Relaxed structures from a DFT study of interstitial Ru in GeTe (R3m)

They can include metastable forms and reference structures, such as a clean host or a free molecule. Learned potentials proposed many of the starting structures, and made any amorphous part.

A periodic cell (Ge25RuTe25, charge +3, net moment 1 μB), relaxed in DD-RSH-CAM:
51
Lattice="0 0 -10.8076 10.4285 6.0209 -3.6025 0 -12.0418 -3.6025" pbc="T T T"
Te 10.364 -3.633 -16.555
Ge 8.309 -4.815 -14.452
Ge 10.413 -1.22 -14.426
Ge 8.385 2.331 -14.431
Te 2.071 -6.063 -12.951
Te 4.193 -2.401 -12.966
Te 6.302 1.257 -12.975
Te 6.19 -6.037 -12.936
Te 8.359 -2.384 -12.9
Te 8.291 4.779 -12.54
Ge 4.17 -7.156 -10.942
Ge 2.025 -3.637 -10.921
Ge 6.189 -3.636 -10.926
Ge 8.311 -0.056 -10.882
Ge 6.221 3.585 -10.89
Ge 10.417 3.574 -10.851
Ge 4.127 -0.012 -10.831
Te 8.347 -4.889 -9.474
Te 4.194 -4.799 -9.359
Te 2.035 -1.256 -9.352
Te 2.081 -8.439 -9.322
Te 0.011 -4.805 -9.333
Te 6.222 -1.204 -9.347
Te 4.112 2.372 -9.265
Te 8.3 2.351 -9.332
Ge 8.487 4.894 -7.629
Ge 0.073 -9.63 -7.348
Ge 8.302 -2.46 -7.321
Ge 10.382 1.148 -7.321
Ge 6.324 1.162 -7.34
Ge 2.209 1.271 -7.332
Ge 2.103 -6.004 -7.229
Ge 6.218 -5.947 -7.222
Ge 4.153 -2.425 -7.224
Te 10.372 3.649 -5.868
Te 0.021 -7.215 -5.763
Te 4.247 -7.221 -5.775
Te 8.377 -0.005 -5.76
Te 2.117 -3.617 -5.698
Te 6.279 -3.612 -5.73
Te 0.023 0.008 -5.743
Te 4.165 -0.008 -5.723
Te 6.266 3.616 -5.735
Ru 8.415 4.858 -4.377
Ge 4.401 2.532 -3.856
Ge 4.109 -4.824 -3.678
Ge 2.132 -1.153 -3.749
Ge 2.054 -8.472 -3.626
Ge 6.284 -1.203 -3.625
Te 1.836 1.053 -1.996
Ge 0.076 0.044 -0.033

A periodic cell (Ge25RuTe25, charge +2), relaxed in DD-RSH-CAM:
51
Lattice="0 0 -10.8076 10.4285 6.0209 -3.6025 0 -12.0418 -3.6025" pbc="T T T"
Ge 8.319 -4.803 -14.469
Ge 10.381 -1.239 -14.458
Ge 10.426 6.016 -14.39
Te 2.076 -5.989 -12.966
Te 6.248 -6.002 -12.954
Te 10.343 1.349 -12.993
Te 0.015 -9.535 -12.853
Te 4.232 -2.401 -12.935
Te 8.398 -2.38 -12.89
Te 6.285 1.222 -12.948
Te 8.499 4.899 -12.709
Ge 4.098 -7.151 -11.005
Ge 6.272 -3.705 -10.899
Ge 1.971 -3.574 -10.896
Ge 8.312 -0.044 -10.888
Ge 6.198 3.571 -10.862
Ge 4.144 -0.064 -10.844
Te 6.288 -1.235 -9.362
Te 2.105 -8.391 -9.311
Te 4.278 -4.849 -9.319
Te 8.44 -4.829 -9.307
Te 4.164 2.402 -9.33
Te 8.36 2.386 -9.349
Te 2.179 -1.248 -9.249
Ge 0.127 -9.634 -7.379
Ge 6.295 1.1 -7.405
Ge 8.299 4.787 -7.357
Ge 6.104 -6.091 -7.3
Ge 8.327 -2.54 -7.293
Ge 0.005 -2.447 -7.264
Ge 4.124 -2.445 -7.256
Ge 10.365 1.255 -7.298
Ge 2.061 -6.013 -7.213
Ge 2.087 1.202 -7.245
Te 6.168 3.559 -5.978
Te 6.344 -3.764 -5.785
Te 0.039 -7.183 -5.732
Te 4.204 -7.217 -5.743
Te 2.14 -3.582 -5.687
Te 0.064 0.029 -5.692
Te 4.217 -0.009 -5.712
Te 8.379 0.098 -5.719
Ru 8.118 4.685 -4.585
Ge 2.159 -1.104 -3.778
Ge 4.119 -4.829 -3.683
Ge 8.207 2.304 -3.701
Ge 4.168 2.401 -3.722
Ge 2.021 -8.431 -3.64
Ge 6.256 -1.234 -3.61
Te 2.169 1.246 -2.192
Te 0.041 -2.323 -2.101

A periodic cell (Ge25RuTe25, charge +1, net moment 1 μB), relaxed in DD-RSH-CAM:
51
Lattice="0 0 -10.8076 10.4285 6.0209 -3.6025 0 -12.0418 -3.6025" pbc="T T T"
Te 8.407 -7.105 -16.33
Ge 8.31 -4.79 -14.453
Ge 10.39 -1.244 -14.486
Te 6.315 1.272 -12.984
Te 10.396 1.331 -13.005
Te 4.167 -9.612 -12.924
Te 0.001 -9.532 -12.876
Te 2.088 -5.993 -12.946
Te 6.25 -5.994 -12.941
Te 4.221 -2.376 -12.939
Te 8.377 -2.367 -12.912
Ge 4.081 -7.159 -10.956
Ge 6.213 -3.687 -10.916
Ge 2.071 -3.619 -10.91
Ge 4.123 -0.036 -10.85
Ge 8.312 -0.036 -10.891
Ge 6.216 3.557 -10.885
Ge 10.415 3.576 -10.851
Te 6.116 -8.479 -9.455
Te 6.27 -1.206 -9.375
Te 0.046 -12.01 -9.306
Te 2.089 -8.378 -9.319
Te 4.209 -4.79 -9.332
Te 8.393 -4.823 -9.321
Te 2.118 -1.197 -9.291
Te 8.354 2.386 -9.341
Ge 6.247 1.137 -7.353
Ge 0.045 -9.692 -7.31
Ge 4.156 -9.636 -7.305
Ge 8.312 -2.507 -7.261
Ge 4.135 -2.426 -7.272
Ge 2.079 1.184 -7.275
Ge 10.41 1.198 -7.333
Ge 8.352 4.716 -7.299
Ge 2.091 -6.054 -7.239
Ge 6.228 -6.092 -7.216
Ge 10.399 -6.023 -7.203
Te 0.029 -7.199 -5.751
Te 2.115 -10.808 -5.742
Te 4.187 -7.221 -5.7
Te 2.127 -3.572 -5.712
Te 6.291 -3.588 -5.695
Te 4.192 0.029 -5.741
Te 8.383 0.115 -5.714
Ru 8.29 4.544 -4.678
Ge 2.128 -1.131 -3.773
Ge 2.051 -8.448 -3.668
Ge 4.152 -4.844 -3.665
Ge 6.26 -1.271 -3.667
Ge 8.299 2.269 -3.717
Te 0.155 -2.414 -2.186

A periodic cell (Ge25RuTe25), relaxed in DD-RSH-CAM:
51
Lattice="0 0 -10.8076 10.4285 6.0209 -3.6025 0 -12.0418 -3.6025" pbc="T T T"
Te 8.376 -7.09 -16.341
Ge 8.293 -4.792 -14.46
Ge 10.39 -1.261 -14.51
Te 6.332 1.317 -12.973
Te 10.421 1.335 -13.006
Te 4.174 -9.601 -12.912
Te 0.008 -9.516 -12.855
Te 2.089 -5.976 -12.924
Te 6.245 -5.98 -12.932
Te 4.213 -2.36 -12.934
Te 8.372 -2.367 -12.915
Ge 4.085 -7.165 -10.939
Ge 6.208 -3.683 -10.929
Ge 2.103 -3.629 -10.928
Ge 4.121 -0.031 -10.853
Ge 8.314 -0.044 -10.906
Ge 6.21 3.546 -10.905
Ge 10.409 3.572 -10.858
Te 6.088 -8.466 -9.411
Te 6.28 -1.197 -9.378
Te 0.035 -12.008 -9.304
Te 2.085 -8.365 -9.305
Te 4.202 -4.772 -9.328
Te 8.382 -4.819 -9.303
Te 2.115 -1.166 -9.284
Te 8.357 2.387 -9.334
Ge 0.034 -9.701 -7.304
Ge 4.14 -9.638 -7.29
Ge 6.327 -6.15 -7.268
Ge 2.109 -6.071 -7.25
Ge 4.126 -2.412 -7.288
Ge 2.061 1.169 -7.293
Ge 6.228 1.151 -7.345
Ge 10.415 1.184 -7.338
Ge 8.357 4.667 -7.294
Ge 8.303 -2.5 -7.221
Te 0.033 -7.201 -5.752
Te 2.101 -10.791 -5.694
Te 4.189 -7.222 -5.696
Te 2.123 -3.551 -5.711
Te 4.19 0.039 -5.742
Te 8.384 0.127 -5.702
Te 6.277 -3.508 -5.635
Ru 8.343 4.493 -4.744
Ge 2.113 -1.131 -3.767
Ge 2.061 -8.463 -3.681
Ge 4.151 -4.857 -3.659
Ge 6.25 -1.296 -3.712
Ge 8.332 2.268 -3.722
Ge 10.319 5.958 -3.627
Te 0.187 -2.435 -2.205

A periodic cell (Ge25RuTe25, charge -1, net moment 1 μB), relaxed in DD-RSH-CAM:
51
Lattice="0 0 -10.8076 10.4285 6.0209 -3.6025 0 -12.0418 -3.6025" pbc="T T T"
Te 8.393 -7.138 -16.317
Ge 8.294 -4.804 -14.465
Ge 10.402 -1.257 -14.505
Te 4.175 -9.612 -12.915
Te 0.025 -9.543 -12.862
Te 2.09 -5.981 -12.929
Te 6.249 -5.986 -12.927
Te 4.216 -2.365 -12.943
Te 8.373 -2.366 -12.92
Te 6.294 1.283 -12.913
Ge 4.092 -7.188 -10.938
Ge 2.102 -3.653 -10.895
Ge 6.224 -3.661 -10.937
Ge 4.134 -0.017 -10.885
Ge 8.302 -0.027 -10.899
Ge 6.181 3.545 -10.942
Ge 10.417 3.561 -10.861
Te 6.059 -8.504 -9.399
Te 6.284 -1.203 -9.358
Te 0.045 -12.012 -9.305
Te 2.097 -8.384 -9.314
Te 4.244 -4.798 -9.321
Te 0.049 -4.74 -9.332
Te 8.379 -4.735 -9.322
Te 2.123 -1.178 -9.289
Te 8.36 2.393 -9.323
Ge 0.022 -9.675 -7.309
Ge 4.132 -9.653 -7.253
Ge 2.074 -6.056 -7.303
Ge 6.352 -6.128 -7.291
Ge 4.127 -2.411 -7.296
Ge 6.237 1.149 -7.336
Ge 2.049 1.168 -7.316
Ge 10.398 1.191 -7.332
Ge 8.34 4.732 -7.301
Ge 10.303 -6.088 -7.228
Ge 8.31 -2.431 -7.234
Te 0.043 -7.204 -5.756
Te 2.086 -10.813 -5.661
Te 4.208 -7.221 -5.705
Te 2.133 -3.572 -5.714
Te 4.196 0.022 -5.739
Te 8.385 0.1 -5.704
Te 6.303 -3.509 -5.645
Ru 8.285 4.566 -4.808
Ge 2.098 -1.154 -3.752
Ge 2.065 -8.468 -3.693
Ge 4.147 -4.865 -3.667
Ge 6.236 -1.281 -3.741
Ge 8.321 2.346 -3.692
Te 0.18 -2.44 -2.177

A periodic cell (Ge25RuTe25, charge -2), relaxed in DD-RSH-CAM:
51
Lattice="0 0 -10.8076 10.4285 6.0209 -3.6025 0 -12.0418 -3.6025" pbc="T T T"
Ge 8.3 -4.812 -14.475
Ge 10.405 -1.271 -14.499
Te 4.218 -2.377 -12.951
Te 0.038 -9.587 -12.857
Te 2.083 -5.997 -12.918
Te 6.272 -6.009 -12.89
Te 8.384 -2.377 -12.896
Te 6.281 1.264 -12.875
Te 8.41 4.851 -12.718
Ge 6.13 3.533 -10.99
Ge 4.122 -7.213 -10.93
Ge 2.092 -3.677 -10.862
Ge 6.244 -3.666 -10.943
Ge 4.139 0.013 -10.928
Ge 8.262 -0.019 -10.881
Ge 10.415 3.565 -10.872
Te 2.114 -8.409 -9.308
Te 4.284 -4.82 -9.301
Te 8.4 -4.671 -9.328
Te 2.147 -1.202 -9.254
Te 6.286 -1.227 -9.315
Te 4.183 2.414 -9.303
Te 8.365 2.406 -9.284
Te 0.125 -4.805 -9.244
Ge 2.02 -6.038 -7.378
Ge 2.031 1.167 -7.36
Ge 8.351 4.816 -7.392
Ge 0.026 -9.642 -7.333
Ge 6.349 -6.094 -7.348
Ge 4.106 -2.404 -7.297
Ge 8.297 -2.383 -7.259
Ge 6.247 1.148 -7.327
Ge 10.384 1.21 -7.34
Te 0.055 -7.207 -5.749
Te 4.238 -7.244 -5.67
Te 2.138 -3.596 -5.691
Te 0.062 0.03 -5.698
Te 4.206 0.007 -5.709
Te 8.404 0.091 -5.7
Te 6.019 3.473 -5.733
Te 6.334 -3.517 -5.641
Ru 8.177 4.717 -4.973
Ge 6.212 -1.257 -3.776
Ge 2.082 -8.473 -3.724
Ge 4.118 -4.887 -3.677
Ge 2.098 -1.185 -3.731
Ge 8.329 2.518 -3.748
Ge 4.123 2.372 -3.624
Ge 10.292 5.939 -3.633
Te 0.158 -2.437 -2.124
Te 2.08 1.195 -1.994

A periodic cell (Ge25RuTe25, charge +2, net moment 2 μB), relaxed in DD-RSH-CAM:
51
Lattice="0 0 -10.8076 10.4285 6.0209 -3.6025 0 -12.0418 -3.6025" pbc="T T T"
Te 10.393 -3.616 -16.564
Ge 8.301 -4.821 -14.456
Ge 10.384 -1.216 -14.448
Te 2.099 -6.055 -12.956
Te 4.181 -2.395 -12.95
Te 6.217 -6.026 -12.945
Te 8.351 -2.362 -12.913
Te 6.276 1.219 -12.938
Te 8.303 4.783 -12.545
Ge 4.15 -7.174 -10.918
Ge 2.05 -3.625 -10.915
Ge 6.195 -3.612 -10.938
Ge 4.15 -0.007 -10.861
Ge 8.324 -0.046 -10.88
Ge 6.216 3.584 -10.893
Ge 10.406 3.569 -10.853
Te 8.36 -4.804 -9.474
Te 4.204 -4.792 -9.352
Te 2.063 -1.243 -9.36
Te 6.243 -1.185 -9.351
Te 2.096 -8.425 -9.342
Te 0.008 -4.792 -9.345
Te 4.124 2.377 -9.263
Te 8.324 2.367 -9.339
Ge 8.435 4.868 -7.492
Ge 0.044 -9.641 -7.364
Ge 8.323 -2.441 -7.312
Ge 10.4 1.147 -7.333
Ge 2.168 1.248 -7.32
Ge 6.295 1.156 -7.313
Ge 2.078 -6.044 -7.237
Ge 6.191 -5.989 -7.246
Ge 4.143 -2.451 -7.242
Te 0.021 -7.231 -5.745
Te 4.205 -7.226 -5.737
Te 2.134 -3.638 -5.708
Te 6.29 -3.63 -5.744
Te 0.027 0.007 -5.72
Te 4.186 -0.003 -5.742
Te 8.388 0.003 -5.749
Te 6.264 3.614 -5.726
Ru 8.399 4.846 -4.383
Ge 2.105 -1.169 -3.762
Ge 2.071 -8.452 -3.658
Ge 4.122 -4.814 -3.676
Ge 4.263 2.456 -3.72
Ge 6.236 -1.206 -3.637
Ge 8.339 2.331 -3.634
Te 0.023 -2.405 -2.265
Te 1.98 1.135 -2.105
Ge 0.09 0.052 -0.076

A periodic cell (Ge25RuTe25, net moment 2 μB), relaxed in DD-RSH-CAM:
51
Lattice="0 0 -10.8076 10.4285 6.0209 -3.6025 0 -12.0418 -3.6025" pbc="T T T"
Ge 8.313 -4.81 -14.454
Ge 10.401 -1.228 -14.484
Ge 10.396 6.002 -14.396
Te 2.09 -6.008 -12.963
Te 4.218 -2.389 -12.954
Te 0.017 -9.582 -12.894
Te 6.25 -6.007 -12.94
Te 8.382 -2.376 -12.923
Te 6.284 1.232 -12.935
Te 8.432 4.863 -12.705
Ge 4.102 -7.195 -10.949
Ge 6.232 -3.651 -10.922
Ge 2.069 -3.636 -10.872
Ge 4.131 -0.022 -10.88
Ge 8.309 -0.014 -10.882
Ge 6.195 3.572 -10.904
Ge 10.421 3.574 -10.849
Te 8.397 -4.709 -9.362
Te 6.278 -1.217 -9.359
Te 2.102 -8.409 -9.341
Te 0.031 -4.768 -9.331
Te 4.256 -4.828 -9.317
Te 2.137 -1.221 -9.293
Te 4.173 2.408 -9.324
Te 8.356 2.386 -9.333
Ge 0.048 -9.655 -7.329
Ge 6.221 -6.065 -7.255
Ge 2.057 -6.017 -7.283
Ge 4.144 -2.431 -7.281
Ge 8.321 -2.423 -7.273
Ge 6.252 1.127 -7.344
Ge 2.068 1.192 -7.286
Ge 10.389 1.197 -7.321
Ge 8.33 4.803 -7.289
Te 0.044 -7.202 -5.753
Te 6.078 3.509 -5.828
Te 4.213 -7.227 -5.727
Te 2.138 -3.599 -5.719
Te 6.321 -3.615 -5.728
Te 0.052 0.022 -5.703
Te 4.201 -0.004 -5.742
Te 8.384 0.067 -5.717
Ru 8.192 4.715 -4.754
Ge 2.048 -8.459 -3.674
Ge 4.146 -4.846 -3.678
Ge 2.099 -1.154 -3.729
Ge 6.245 -1.235 -3.681
Ge 4.154 2.391 -3.675
Ge 8.291 2.384 -3.661
Te 0.13 -2.421 -2.156
Te 2.1 1.206 -2.104

A periodic cell (Ge25RuTe25, charge +1, net moment 3 μB), relaxed in DD-RSH-CAM:
51
Lattice="0 0 -10.8076 10.4285 6.0209 -3.6025 0 -12.0418 -3.6025" pbc="T T T"
Ge 8.3 -4.809 -14.457
Ge 10.39 -1.217 -14.469
Te 2.1 -6.017 -12.955
Te 4.192 -2.39 -12.958
Te -0.001 -9.608 -12.936
Te 6.255 -6.01 -12.941
Te 8.373 -2.36 -12.907
Te 6.273 1.234 -12.943
Te 8.368 4.83 -12.604
Ge 4.118 -7.213 -10.926
Ge 2.059 -3.632 -10.912
Ge 6.198 -3.625 -10.939
Ge 4.138 -0.019 -10.866
Ge 8.32 -0.039 -10.882
Ge 6.211 3.581 -10.899
Ge 10.419 3.564 -10.855
Ge 0.028 0.009 -10.793
Te 8.364 -4.746 -9.437
Te 6.269 -1.198 -9.353
Te 2.097 -8.416 -9.344
Te 0.031 -4.784 -9.333
Te 4.22 -4.815 -9.33
Te 2.113 -1.223 -9.335
Te 4.157 2.393 -9.292
Te 8.354 2.394 -9.34
Ge 8.39 4.838 -7.429
Ge 0.039 -9.659 -7.34
Ge 2.067 -6.036 -7.261
Ge 4.146 -2.443 -7.263
Ge 8.315 -2.429 -7.309
Ge 6.246 1.144 -7.323
Ge 2.115 1.214 -7.301
Ge 10.393 1.151 -7.338
Ge 6.176 -6.004 -7.242
Te 0.031 -7.223 -5.751
Te 6.193 3.57 -5.809
Te 4.207 -7.231 -5.738
Te 2.147 -3.618 -5.701
Te 6.304 -3.61 -5.73
Te 0.044 0.023 -5.719
Te 4.194 -0.002 -5.74
Te 8.372 0.038 -5.728
Ru 8.317 4.79 -4.509
Ge 2.059 -8.458 -3.66
Ge 4.133 -4.827 -3.677
Ge 2.088 -1.164 -3.74
Ge 6.242 -1.223 -3.657
Ge 4.173 2.405 -3.708
Ge 8.325 2.319 -3.642
Te 0.077 -2.434 -2.236
Te 2.069 1.191 -2.095

A periodic cell (Ge25RuTe25, net moment 2 μB), relaxed in HSE06:
51
Lattice="0 0 -10.8076 10.4285 6.0209 -3.6025 0 -12.0418 -3.6025" pbc="T T T"
Ge 10.401 -1.226 -14.47
Ge 8.313 -4.815 -14.44
Ge 10.401 5.998 -14.383
Te 2.093 -5.998 -12.976
Te 6.245 -6.003 -12.958
Te 4.215 -2.39 -12.972
Te 6.277 1.237 -12.951
Te 0.015 -9.58 -12.91
Te 8.384 -2.383 -12.937
Te 8.438 4.869 -12.727
Ge 4.103 -7.196 -10.928
Ge 6.232 -3.651 -10.901
Ge 2.071 -3.63 -10.864
Ge 4.132 -0.028 -10.862
Ge 8.313 -0.017 -10.873
Ge 6.199 3.577 -10.884
Ge 10.421 3.581 -10.837
Te 2.098 -8.411 -9.361
Te 8.399 -4.718 -9.364
Te 6.281 -1.215 -9.375
Te 8.356 2.381 -9.357
Te 0.035 -4.763 -9.35
Te 4.253 -4.827 -9.326
Te 2.145 -1.225 -9.31
Te 4.177 2.404 -9.34
Ge 0.05 -9.656 -7.305
Ge 2.056 -6.021 -7.267
Ge 4.143 -2.426 -7.264
Ge 8.323 -2.418 -7.263
Ge 6.251 1.124 -7.325
Ge 2.068 1.188 -7.274
Ge 10.385 1.197 -7.3
Ge 8.327 4.799 -7.28
Ge 6.224 -6.071 -7.248
Te 0.042 -7.205 -5.765
Te 4.199 -0.005 -5.754
Te 6.079 3.503 -5.843
Te 4.214 -7.231 -5.744
Te 2.135 -3.6 -5.732
Te 6.324 -3.617 -5.748
Te 0.055 0.029 -5.718
Te 8.377 0.072 -5.724
Ru 8.18 4.708 -4.765
Ge 2.05 -8.453 -3.653
Ge 4.149 -4.844 -3.667
Ge 2.094 -1.153 -3.704
Ge 6.248 -1.239 -3.663
Ge 4.149 2.392 -3.671
Ge 8.29 2.391 -3.65
Te 0.122 -2.42 -2.16
Te 2.102 1.21 -2.114
